AuTaH6 (R-3m)

This crystal was derived from AuTaF6 (R-3) by replacing F by H.

How was it computed?
VASP relaxed the cell in r2SCAN, with PBE PAW potentials (H, Ta_pv, Au), a 520 eV cutoff, Gaussian smearing of 0.1 eV. That geometry also served for RPA@r2SCAN (VASP). A copy was also relaxed with PBEsol (VASP) and the machine-learned potential SevenNet-0.

Computing times, on virtual CPUs of a shared Intel Xeon server
Method | k-points | One run
r2SCAN (VASP) | 8×8×8 | 4 min on 2 CPUs
PBEsol (VASP) | 8×8×8 | 1.7 min on 1 CPU
rSCAN (VASP) | 8×8×8 | 6.6 min on 1 CPU
TASK (VASP) | 8×8×8 | 6.5 min on 1 CPU
HSE06 (VASP) | 8×8×8 | 13 min on 16 CPUs
RPA@r2SCAN (VASP) | n/a | 37 min on 16 CPUs
SevenNet-0 | n/a | under 1 s on 1 CPU
One run is the wall time to compute the 8-atom cell from scratch, at fixed geometry with those k-points, plus any analysis of its bands, orbitals and charges, which differs between methods. HSE06 (VASP) takes its exact exchange from every second k-point along each axis. The RPA's time for a cell covers about twenty starts of its program, on the primitive cell and several k-meshes, which count as one run.

A machine-learned potential finds that this structure, once disturbed, distorts and gains at least 278 meV per atom. The RPA's numerical error is about 5 meV per atom in a crystal with a clear gap and 15 in one without, or at times three times that, so it doesn't resolve smaller differences.

Where are the atoms?
The crystal is trigonal (R-3m). Its primitive cell in POSCAR format:
AuTaH6
1.0
1.8542 1.0705 4.6829
-1.8542 1.0705 4.6829
0 -2.1411 4.6829
H Ta Au
6 1 1
Direct
0.9229 0.9229 0.4679
0.0771 0.0771 0.5321
0.9229 0.4679 0.9229
0.0771 0.5321 0.0771
0.4679 0.9229 0.9229
0.5321 0.0771 0.0771
0.5 0.5 0.5
0 0 0

What does the calculation predict?
Property | r2SCAN | PBEsol | RPA@r2SCAN | SevenNet-0
Formation energy (eV/atom) | 0.457 | 0.317 | 0.565 | 0.299
Volume per atom (Å³) | 6.97 | 6.84 | n/a | 7.38

It has no band gap in r2SCAN. It has none in HSE06 either.

What is known of its stability?
At 0 K, SevenNet-0 finds it unstable against strain. In r2SCAN it is unstable against its elements.